Monoclinic B2BrI5 from first principles

The starting structure is a calculated one from the Open Quantum Materials Database.

The geometry is from HSE06+D3 (VASP, 520 eV cutoff) under symmetry constraints. Values from r2SCAN+D3(BJ) (our DFT code) follow a separate relaxation.

Computing times, on virtual CPUs of a shared AMD EPYC server
Method | k-points | One run
HSE06+D3 (VASP) | 2×2×2 | not given
r2SCAN+D3(BJ) (our DFT code) | 5×4×5 | 94 s on 1 CPU
r2SCAN+rVV10 (VASP) | 5×4×5 | not given
B1WC (VASP) | 3×2×3 | not given
HSE06+BSE (VASP) | 4×4×4 | not given
One run is the wall time to compute the 8-atom cell from scratch, at fixed geometry with those k-points, plus any analysis of its bands, orbitals and charges, which differs between methods. Semilocal runs correct the energies, forces and stresses of HSE06+D3 (VASP) for a coarse k-mesh, and a single run's time leaves them out. The time of a method with +BSE in its name includes its semilocal bands and screening, but not the run whose gap it borrows.

Spin-orbit coupling is left out of the properties listed below, though the crystal holds I. The formation energy's elemental references include the Br2 molecule and the I2 molecule. HSE06+D3 (VASP): In tests on layered crystals, this functional mostly had a layer's own lattice within 1%, but put the layers 2 to 3% too far apart. The HSE06+D3 k-mesh is coarse, which can put its gap about 0.1 eV off.

The crystal is monoclinic (Pm). Its primitive cell in JSON:
{"lattice_angstrom": [[7.1395, 0.0, 0.0039], [0.0, 7.6704, 0.0], [-3.5592, 0.0, 6.2307]], "species": ["B", "B", "Br", "I", "I", "I", "I", "I"], "fractional": [[0.0037, 0.0, 0.0025], [0.671, 0.5, 0.3311], [0.9449, 0.5, 0.3489], [0.6978, 0.0, 0.9806], [0.2854, 0.0, 0.3065], [0.0274, 0.0, 0.7205], [0.6481, 0.5, 0.6133], [0.3875, 0.5, 0.028]]}

Property | Method and value
Band gap (eV) | HSE06+D3 gives 3.71, r2SCAN+D3(BJ) gives 2.93
Formation energy (eV/atom) | r2SCAN+D3(BJ) gives −0.421
Volume per atom (Å³) | HSE06+D3 gives 42.66, r2SCAN+D3(BJ) gives 38.13

In HSE06+D3 the gap is indirect; the conduction edge is mainly B p and I p. Local-orbital optB88-vdW in the program SIESTA disagrees on the formation energy, giving −0.704 eV/atom. PBEsol+D3(BJ) in the program GPAW disagrees on the volume per atom, giving 32.84 Å³. TASK in the program GPAW has no result, as it didn't converge within the allowed steps. Excitons were added by the Bethe-Salpeter equation (HSE06+BSE, in VASP), on r2SCAN bands moved rigidly to the gap of HSE06+D3. In tests, such excitons' binding energies lay 10 to 90% above those of published calculations. The ions are held still. In a polar crystal their screening weakens the real binding, at times severalfold if it is well under 1 eV. HSE06's gap is often 1 to 3 eV too narrow in a wide-gap crystal, and about 1 eV in a thin film, which puts the excitons too low by as much, and an index up to 15% too high. In HSE06+BSE, the lowest direct exciton's binding energy is 2.23 eV and the lowest bright exciton's energy is 2.86 eV. The binding energy counts from the smallest direct gap, and that exciton is dark or weak.

At 0 K, HSE06+D3 finds no imaginary vibration at the zone centre.